Relaxed structures: ScCo2

Films of ScCo2 with (10-10) faces were cut to different thicknesses. Each has the bulk's composition, and bare surfaces. The in-plane lattice was held at the bulk's, and all atoms relaxed.

ScCo2 (P63/mmc), spin-polarized, relaxed in r2SCAN:
{"group": "P6_3/mmc", "cell": {"a": 4.847, "c": 8.125}, "sites": [["Co", "2a", 0, 0, 0], ["Co", "6h", 0.1672, 0.3345, 0.75], ["Sc", "4f", "1/3", "2/3", 0.0632]]}

ScCo2 (P63/mmc), spin-polarized, relaxed in PBEsol:
{"group": "P6_3/mmc", "cell": {"a": 4.757, "c": 7.886}, "sites": [["Co", "2a", 0, 0, 0], ["Co", "6h", 0.1684, 0.3367, 0.75], ["Sc", "4f", "1/3", "2/3", 0.0656]]}

The (10-10) surface of ScCo2 (P63/mmc), 4.1 Å film, spin-polarized, relaxed in r2SCAN:
12
Lattice="4.8473 0 0 0 8.1255 0 0 0 15.776" pbc="T T F"
Co 2.424 2.031 6.216
Sc 0 0.273 6.418
Sc 0 3.789 6.418
Co 1.133 6.094 7.701
Co 3.714 6.094 7.701
Co 2.424 0 7.888
Co 2.424 4.063 7.888
Co 1.133 2.031 8.075
Co 3.714 2.031 8.075
Sc 0 4.336 9.358
Sc 0 7.852 9.358
Co 2.424 6.094 9.56

The (10-10) surface of ScCo2 (P63/mmc), 4.1 Å film, spin-polarized, relaxed in PBEsol:
12
Lattice="4.7571 0 0 0 7.8863 0 0 0 15.776" pbc="T T F"
Sc 0 0.351 6.434
Co 2.379 1.972 6.43
Sc 0 3.592 6.434
Co 1.103 5.915 7.477
Co 3.654 5.915 7.477
Co 2.379 0 7.888
Co 2.379 3.943 7.888
Co 1.103 1.972 8.299
Co 3.654 1.972 8.299
Sc 0 4.294 9.342
Co 2.379 5.915 9.346
Sc 0 7.536 9.342

The (10-10) surface of ScCo2 (P63/mmc), 8.2 Å film, spin-polarized, relaxed in r2SCAN:
24
Lattice="4.8473 0 0 0 8.1255 0 0 0 19.8972" pbc="T T F"
Sc 0 0.383 6.363
Sc 0 3.68 6.363
Co 2.424 2.031 6.595
Co 1.221 6.094 7.183
Co 3.626 6.094 7.183
Co 2.424 4.073 7.73
Co 2.424 8.115 7.73
Co 1.164 2.031 8.523
Co 3.684 2.031 8.523
Sc 0 4.57 9.229
Sc 0 7.618 9.229
Co 2.424 6.094 9.298
Co 0 2.031 10.599
Sc 2.424 0.507 10.669
Sc 2.424 3.556 10.669
Co 1.26 6.094 11.374
Co 3.587 6.094 11.374
Co 0 0.01 12.167
Co 0 4.053 12.167
Co 1.202 2.031 12.714
Co 3.645 2.031 12.714
Co 0 6.094 13.303
Sc 2.424 4.446 13.534
Sc 2.424 7.743 13.534

The (10-10) surface of ScCo2 (P63/mmc), 8.2 Å film, spin-polarized, relaxed in PBEsol:
24
Lattice="4.7571 0 0 0 7.8863 0 0 0 19.8972" pbc="T T F"
Sc 0 0.376 6.433
Sc 0 3.567 6.433
Co 2.379 1.972 6.543
Co 1.152 5.915 7.314
Co 3.605 5.915 7.314
Co 2.379 0.01 7.756
Co 2.379 3.933 7.756
Co 1.144 1.972 8.499
Co 3.613 1.972 8.499
Sc 0 4.453 9.274
Co 2.379 5.915 9.333
Sc 0 7.377 9.274
Sc 2.379 0.51 10.623
Co 0 1.972 10.565
Sc 2.379 3.433 10.623
Co 1.235 5.915 11.398
Co 3.522 5.915 11.398
Co 0 3.954 12.141
Co 0 7.876 12.141
Co 1.226 1.972 12.583
Co 3.531 1.972 12.583
Co 0 5.915 13.354
Sc 2.379 4.319 13.464
Sc 2.379 7.51 13.464

The (10-10) surface of ScCo2 (P63/mmc), 12.4 Å film, spin-polarized, relaxed in r2SCAN:
36
Lattice="4.8473 0 0 0 8.1255 0 0 0 24.0184" pbc="T T F"
Sc 0 0.376 6.337
Sc 0 3.686 6.337
Co 2.424 2.031 6.575
Co 1.217 6.094 7.168
Co 3.63 6.094 7.168
Co 2.424 4.075 7.697
Co 2.424 8.113 7.697
Co 1.159 2.031 8.502
Co 3.689 2.031 8.502
Sc 0 4.566 9.204
Sc 0 7.623 9.204
Co 2.424 6.094 9.307
Sc 2.424 0.525 10.616
Co 0 2.031 10.625
Sc 2.424 3.538 10.616
Co 1.21 6.094 11.311
Co 3.637 6.094 11.311
Co 0 0 12.009
Co 0 4.063 12.009
Co 1.21 2.031 12.707
Co 3.637 2.031 12.707
Sc 2.424 4.587 13.402
Co 0 6.094 13.394
Sc 2.424 7.601 13.402
Co 2.424 2.031 14.712
Sc 0 0.503 14.815
Sc 0 3.56 14.815
Co 1.159 6.094 15.516
Co 3.689 6.094 15.516
Co 2.424 0.012 16.321
Co 2.424 4.051 16.321
Co 1.217 2.031 16.85
Co 3.63 2.031 16.85
Co 2.424 6.094 17.443
Sc 0 4.439 17.682
Sc 0 7.749 17.682

The (10-10) surface of ScCo2 (P63/mmc), 12.4 Å film, spin-polarized, relaxed in PBEsol:
36
Lattice="4.7571 0 0 0 7.8863 0 0 0 24.0184" pbc="T T F"
Sc 0 0.376 6.424
Sc 0 3.567 6.424
Co 2.379 1.972 6.54
Co 1.158 5.915 7.299
Co 3.599 5.915 7.299
Co 2.379 0.016 7.743
Co 2.379 3.927 7.743
Co 1.143 1.972 8.507
Co 3.614 1.972 8.507
Sc 0 4.447 9.256
Co 2.379 5.915 9.326
Sc 0 7.383 9.256
Sc 2.379 0.522 10.623
Co 0 1.972 10.597
Sc 2.379 3.421 10.623
Co 1.2 5.915 11.335
Co 3.557 5.915 11.335
Co 0 0 12.009
Co 0 3.943 12.009
Co 1.2 1.972 12.683
Co 3.557 1.972 12.683
Sc 2.379 4.466 13.395
Co 0 5.915 13.422
Sc 2.379 7.364 13.395
Co 2.379 1.972 14.693
Sc 0 0.504 14.762
Sc 0 3.44 14.762
Co 1.143 5.915 15.511
Co 3.614 5.915 15.511
Co 2.379 3.959 16.275
Co 2.379 7.87 16.275
Co 1.158 1.972 16.72
Co 3.599 1.972 16.72
Co 2.379 5.915 17.478
Sc 0 4.32 17.594
Sc 0 7.51 17.594
